Relaxed structures: NbZr2O6

In NbZr2O6, every Nb atom was replaced by Ti or Ge. Each began in the structure of NbZr2O6, and the atoms and the lattice relaxed within its symmetry.

GeZr2O6 (I4/mmm), held on the lattice of NbZr2O6, relaxed in PBEsol (Quantum ESPRESSO):
{"group": "I4/mmm", "cell": {"a": 3.563, "c": 14.998}, "sites": [["Ge", "2a", 0, 0, 0], ["O", "4d", 0, 0.5, 0.25], ["O", "8g", 0, 0.5, 0.0798], ["Zr", "4e", 0, 0, 0.3347]]}
